Computed properties of Zr4TeS3 (Pmm2)

Zr4TeS3 was built from TiSe (Pnma) by replacing Se by Te, then replacing Ti by Zr, then replacing 75% of the Te by S in an ordered pattern.

How was it computed?
The DFT code relaxed the cell in r2SCAN, with the DFT code's soft PAW datasets, plane waves to 500 eV, Gaussian smearing of 0.1 eV. A copy was also relaxed with the hybrid HSE06 and PBEsol.

Computing times, on virtual CPUs of a shared AMD EPYC server
Method | k-points | One run
r2SCAN | 5×10×5 | 65 s on 1 CPU
PBEsol | 5×10×5 | 37 s on 1 CPU
HSE06 | 4×8×4 | 1.8 min on 2 CPUs
One run is the wall time to compute the 8-atom cell from scratch, at fixed geometry with those k-points, plus any analysis of its bands, orbitals and charges, which differs between methods.

The formation energy's elemental references include the S8 molecule. HSE06 tends to make a metal's bands too wide and its moments too large, so a GGA is often nearer to measurement. The density of states is a broadened average over interpolated bands, and can be 20% or more from the value at the Fermi level itself.

Where are the atoms?
data_Zr4TeS3
_symmetry_space_group_name_H-M 'Pmm2'
_symmetry_Int_Tables_number 25
_cell_length_a 3.535
_cell_length_b 7.225
_cell_length_c 6.118
_cell_angle_alpha 90
_cell_angle_beta 90
_cell_angle_gamma 90
loop_
_atom_site_label
_atom_site_fract_x
_atom_site_fract_y
_atom_site_fract_z
Zr1 0 0.2665 0.7216
Zr2 0.5 0.2569 0.276
S1 0 0 0.4175
S2 0.5 0.5 0.5831
Te1 0.5 0 0.9174
S3 0 0.5 0.0868

What does the calculation predict?
Property | Method and value
Formation energy (eV/atom) | r2SCAN gives −1.506, HSE06 gives −1.479, PBEsol gives −1.477
Volume per atom (Å³) | r2SCAN gives 19.53, HSE06 gives 19.01, PBEsol gives 18.68
Bulk modulus (GPa) | HSE06 gives 129, PBEsol gives 134
Density of states within 0.4 eV of E_F (states/eV per atom) | r2SCAN gives 0.47, HSE06 gives 0.35, PBEsol gives 0.43

It has no band gap in r2SCAN, and the states at the Fermi level are mainly Zr d. It has none in HSE06 either.

What is known of its stability?
At 0 K, r2SCAN finds no imaginary vibration at the zone centre.